Relaxed structures: TeO2

Biaxial strain was applied to TeO2 in the (001) plane. Positive strain is tensile. The atoms and the rest of the lattice relaxed, so that the only stress is the imposed one.

TeO2 (P212121), -1.5% biaxial strain in the (001) plane, relaxed in PBE (VASP):
{"group": "P2_12_12_1", "cell": {"a": 4.409, "b": 5.034, "c": 8.899}, "sites": [["O", "4a", 0.1691, 0.7543, 0.2785], ["O", "4a", 0.2173, 0.6415, 0.9596], ["Te", "4a", 0.1214, 0.9609, 0.1039]]}

TeO2 (P212121), -0.75% biaxial strain in the (001) plane, relaxed in PBE (VASP):
{"group": "P2_12_12_1", "cell": {"a": 4.443, "b": 5.073, "c": 8.854}, "sites": [["O", "4a", 0.1653, 0.756, 0.2798], ["O", "4a", 0.2182, 0.6417, 0.9597], ["Te", "4a", 0.1192, 0.9595, 0.1037]]}

TeO2 (P212121), +0.75% biaxial strain in the (001) plane, relaxed in PBE (VASP):
{"group": "P2_12_12_1", "cell": {"a": 4.51, "b": 5.149, "c": 8.79}, "sites": [["O", "4a", 0.1581, 0.7568, 0.2815], ["O", "4a", 0.2195, 0.6425, 0.9596], ["Te", "4a", 0.1146, 0.9558, 0.1035]]}

TeO2 (P212121), +1.5% biaxial strain in the (001) plane, relaxed in PBE (VASP):
{"group": "P2_12_12_1", "cell": {"a": 4.543, "b": 5.188, "c": 8.759}, "sites": [["O", "4a", 0.1547, 0.7571, 0.2823], ["O", "4a", 0.2201, 0.6431, 0.9594], ["Te", "4a", 0.1124, 0.954, 0.1034]]}

TeO2 (P212121), +1.5% biaxial strain in the (001) plane, other dimensions held, relaxed in PBE (VASP):
{"group": "P2_12_12_1", "cell": {"a": 4.543, "b": 5.188, "c": 8.82}, "sites": [["O", "4a", 0.1544, 0.7535, 0.2807], ["O", "4a", 0.2192, 0.6435, 0.9592], ["Te", "4a", 0.1112, 0.9526, 0.1039]]}
